Sr4Ir2NiPtGa8 (Cm)

Sr4Ir2NiPtGa8 was modelled from Sr2IrPtGa4 (Amm2) by replacing 50% of the Pt by Ni in an ordered pattern.

We optimised the atoms and lattice with plane-wave r2SCAN in VASP, keeping the symmetry. For comparison we relaxed it with PBEsol (GPAW) and the machine-learned potential PET-OMat-S.

Computing times, on virtual CPUs of a shared Intel Xeon server
Method | k-points | One run
r2SCAN (VASP) | 6×4×4 | not given
r2SCAN (GPAW) | 6×4×4 | 32 min on 8 CPUs
PBEsol (GPAW) | 6×4×4 | 4.2 min on 8 CPUs
v2-sregTM (VASP) | 6×4×4 | not given
PET-OMat-S | n/a | under 1 s on 1 CPU
One run is the wall time to compute the 16-atom cell from scratch, at fixed geometry with those k-points, plus any analysis of its bands, orbitals and charges, which differs between methods.

The properties listed below are for a state with no moment on Ni. The density of states is a broadened average over interpolated bands, and can be 20% or more from the value at the Fermi level itself. The k-mesh alone can make changes of about 3% in the density of states, so its trend here is hardly resolved.

The crystal is monoclinic (Cm). Its primitive cell in POSCAR format:
Sr4Ir2NiPtGa8
1.0
0 -2.0833 5.6237
0 8.3091 -0.0089
-7.254 4.1545 -0.0044
Ga Sr Ir Ni Pt
8 4 2 1 1
Direct
0.4622 0.2656 0.2005
0.4526 0.7683 0.1884
0.4622 0.9661 0.7995
0.4526 0.4567 0.8116
0.7609 0.0437 0.3116
0.7587 0.5247 0.3117
0.7609 0.8554 0.6884
0.7587 0.3364 0.6883
0.9989 0.9977 0.0053
0.9989 0.503 0.9947
0.2161 0.804 0.5
0.2086 0.3016 0.5
0.5434 0.1355 0.0006
0.5434 0.6361 0.9994
0.6713 0.1678 0.5
0.6704 0.6673 0.5

At 0 K, PET-OMat-S finds no imaginary vibration in a supercell of 32 atoms.

Property | r2SCAN | PBEsol | PET-OMat-S
Formation energy (eV/atom) | −0.642 | −0.571 | −0.570
Volume per atom (Å³) | 21.18 | 20.67 | 21.57
Bulk modulus (GPa) | n/a | n/a | 59
Density of states within 0.4 eV of E_F (states/eV per atom) | 0.45 | 0.49 | n/a

It has no band gap in r2SCAN.